Crystal record: Sc2Al3GaN6 (P4mm)

This crystal was built from Sc2In3GaN6 (P4mm; itself made from ScN by substitution) by replacing In by Al.

Method
We optimised the atoms and lattice with plane-wave PBE in VASP, keeping the symmetry. We then ran SCAN (VASP) on the result. For comparison we relaxed it with the machine-learned potential SevenNet-0.

Computing times, on virtual CPUs of a shared server
Method | k-points | One run
PBE (VASP) | 7×7×2 | 86 s on 1 CPU
SCAN (VASP) | 7×7×2 | 6.2 min on 1 CPU
SevenNet-0 | n/a | under 1 s on 1 CPU
One run is the wall time to compute the 12-atom cell from scratch, at fixed geometry with those k-points, plus any analysis of its bands, orbitals and charges, which differs between methods.

Structure
The crystal is tetragonal (P4mm). Its primitive cell in POSCAR format:
Sc2Al3GaN6
1.0
0 3.0445 0
0 0 3.0445
12.7549 0 0
N Sc Ga Al
6 2 1 3
Direct
0 0 0.8353
0.5 0.5 0.6698
0 0 0.4863
0.5 0.5 0.3287
0 0 0.1772
0.5 0.5 0.0062
0 0 0.0058
0 0 0.6633
0.5 0.5 0.4893
0.5 0.5 0.835
0 0 0.3298
0.5 0.5 0.1733

Sc has 6 N at 2.15 to 2.26 Å; Al has 6 N at 1.95 to 2.18 Å; Ga has 6 N at 2.05 to 2.30 Å.

Properties
Property | Method and value
Band gap (eV) | PBE gives 0.74, SCAN gives 1.17
Formation energy (eV/atom) | PBE gives −1.134, SevenNet-0 gives −1.214
Volume per atom (Å³) | PBE gives 9.85, SevenNet-0 gives 9.76
Bulk modulus (GPa) | SevenNet-0 gives 229
Harmonic-mean electron mass (m_e) | PBE gives 0.243
Harmonic-mean hole mass (m_e) | PBE gives 0.31

In PBE the gap is direct; the valence edge is mainly N p; the conduction edge is mainly Sc d.

Stability
At 0 K, SevenNet-0 finds no imaginary vibration in a supercell of 48 atoms.